Monoclinic Cd3HgBeSTe4 from first principles

Cd3HgBeSTe4 was modelled from Cd4ZnSTe4 (R3m; itself made from CdTe by substitution) by replacing Zn by Be, then replacing 25% of the Cd by Hg in an ordered pattern.

Method
Structure relaxed by r2SCAN in a DFT program. Relaxed separately: the hybrid HSE06.

Computing times, on virtual CPUs of a shared AMD EPYC server
Method | k-points | One run
r2SCAN | 5×3×1 | 1.9 min on 2 CPUs
r2SCAN+SOC | 5×3×1 | 91 s on 6 CPUs
r2SCAN0 | 3×2×1 | 2.5 min on 4 CPUs
HSE06 | 4×2×1 | 2.9 min on 2 CPUs
One run is the wall time to compute the 20-atom cell from scratch, at fixed geometry with those k-points, plus any analysis of its bands, orbitals and charges, which differs between methods. Semilocal runs correct the energies, forces and stresses of HSE06 for a coarse k-mesh, and a single run's time leaves them out.

Spin-orbit coupling is left out of the properties listed below, though the crystal holds Hg and Te. The formation energy's elemental references include the S8 molecule. The HSE06 k-mesh is coarse, which can put its gap about 0.1 eV off.

Structure
The crystal is monoclinic (Pm). Its primitive cell in POSCAR format:
Cd3HgBeSTe4
1.0
-2.2096 -3.8272 0
-6.6089 3.8156 -0.0044
2.194 -1.2667 -18.1932
S Be Cd Hg Te
2 2 6 2 8
Direct
0.5 0.0468 0.6389
0 0.5466 0.6392
0 0.8028 0.407
0.5 0.3018 0.4069
0 0.999 0.9958
0.5 0.499 0.9954
0 0.5914 0.7778
0 0.2001 0.6008
0.5 0.7007 0.6007
0 0.4027 0.2112
0.5 0.0932 0.7795
0.5 0.9042 0.212
0 0.9448 0.8416
0.5 0.449 0.8412
0 0.1478 0.4446
0.5 0.648 0.4447
0 0.756 0.2737
0.5 0.2597 0.2736
0.5 0.8532 0.0579
0 0.3533 0.0574

Properties
Method | Band gap (eV) | Formation energy (eV/atom) | Volume per atom (Å³) | Harmonic-mean electron mass (m_e)
r2SCAN | 0.67 | −0.445 | 30.68 | 0.102
HSE06 | 1.07 | −0.472 | 30.63 | 0.119

In r2SCAN the gap is direct in this ordered cell; the valence edge is mainly Te p. r2SCAN0 typically makes a semiconductor's gap 0.7 eV too wide. The hybrid r2SCAN0 in a DFT program disagrees on the band gap, giving 1.93 eV. PBEsol in a DFT program disagrees on the band gap, giving 0.23 eV.

Stability
At 0 K, the machine-learned potential PET-OMAD-S finds no imaginary vibration in a supercell of 40 atoms.